Relaxed structures: Cd5Se2Te3

In Cd5Se2Te3, every Cd atom was replaced by Zn or Hg. Each began in the structure of Cd5Se2Te3, and the atoms and the lattice relaxed within its symmetry.

Cd5Se2Te3 (I-4m2), relaxed in r2SCAN:
{"group": "I-4m2", "cell": {"a": 4.532, "c": 31.743}, "sites": [["Cd", "2a", 0, 0, 0], ["Cd", "4e", 0, 0, 0.1972], ["Cd", "4e", 0, 0, 0.3941], ["Se", "4f", 0, 0.5, 0.6516], ["Te", "2c", 0, 0.5, 0.25], ["Te", "4f", 0, 0.5, 0.053]]}

Zn5Se2Te3 (I-4m2), relaxed in r2SCAN:
{"group": "I-4m2", "cell": {"a": 4.208, "c": 29.559}, "sites": [["Se", "4f", 0, 0.5, 0.6516], ["Te", "2c", 0, 0.5, 0.25], ["Te", "4f", 0, 0.5, 0.053], ["Zn", "2a", 0, 0, 0], ["Zn", "4e", 0, 0, 0.1972], ["Zn", "4e", 0, 0, 0.394]]}

Hg5Se2Te3 (I-4m2), held on the lattice of Cd5Se2Te3, relaxed in r2SCAN:
{"group": "I-4m2", "cell": {"a": 4.532, "c": 31.743}, "sites": [["Hg", "2b", 0, 0, 0.5], ["Hg", "4e", 0, 0, 0.1053], ["Hg", "4e", 0, 0, 0.3024], ["Se", "4f", 0, 0.5, 0.1514], ["Te", "2d", 0, 0.5, 0.75], ["Te", "4f", 0, 0.5, 0.5528]]}
